Relaxed structures: TiO2

In TiO2, one O atom in 20 was replaced by N or F. All runs used one cell of 30 atoms, in which the atoms and the lattice relaxed.

N substituting for O in TiO2 (I41/amd), 1 in 20, spin-polarized, relaxed in PBE (VASP):
30
Lattice="-1.9165 5.6918 4.8509 -5.7465 -1.8963 -4.8509 -5.7465 -1.8963 4.8509" pbc="T T T"
O -5.747 -1.896 -2.865
Ti -5.743 -0.002 -2.409
O -5.703 -0.026 -0.437
O -1.907 0.018 -0.426
Ti -7.633 0 0.01
Ti -3.815 0.017 -0.011
O -7.717 -1.895 0.415
O -7.701 1.892 0.398
O -3.832 1.898 0.397
O -11.557 -0.005 2.023
O -7.599 0.008 2.023
O -3.848 0.009 2.011
O -3.815 3.787 2.011
Ti -7.662 -1.889 2.429
Ti -7.667 1.902 2.441
Ti -3.832 1.898 2.452
O -9.561 -1.881 2.833
O -5.747 -1.896 2.837
O -9.595 1.884 2.833
O -5.76 1.922 2.845
O -1.903 1.873 2.845
O -11.503 1.881 4.425
O -7.707 1.925 4.414
N -3.832 1.898 4.524
Ti -5.747 -1.896 4.827
Ti -9.595 1.882 4.84
Ti -5.776 1.899 4.861
O -5.708 0.008 5.249
O -5.693 3.794 5.266
Ti -5.747 3.788 7.28

F substituting for O in TiO2 (I41/amd), 1 in 20, relaxed in PBE (VASP):
30
Lattice="-1.9161 5.749 4.8109 -5.7513 -1.9174 -4.8109 -5.7513 -1.9174 4.8109" pbc="T T T"
O -5.751 -1.917 -2.813
Ti -5.745 -0.003 -2.436
O -5.727 -0.008 -0.386
O -1.91 -0.005 -0.409
Ti -7.517 0.005 0.012
Ti -3.779 -0.046 -0.011
O -7.68 -1.903 0.393
O -7.655 1.913 0.408
O -3.834 1.916 0.404
O -11.525 -0.007 2.005
O -7.645 0.004 2.005
O -3.819 -0.01 1.989
O -3.848 3.842 1.989
Ti -3.834 1.916 2.279
Ti -7.666 -1.91 2.394
Ti -7.674 1.917 2.375
O -9.594 -1.906 2.812
O -5.751 -1.917 2.806
O -9.576 1.903 2.812
O -5.708 1.91 2.87
O -1.96 1.922 2.87
O -11.509 1.919 4.402
O -7.691 1.922 4.425
F -3.834 1.916 4.513
Ti -5.751 -1.917 4.798
Ti -5.901 1.91 4.823
Ti -9.639 1.96 4.8
O -5.763 0.001 5.219
O -5.738 3.817 5.204
Ti -5.753 3.824 7.204
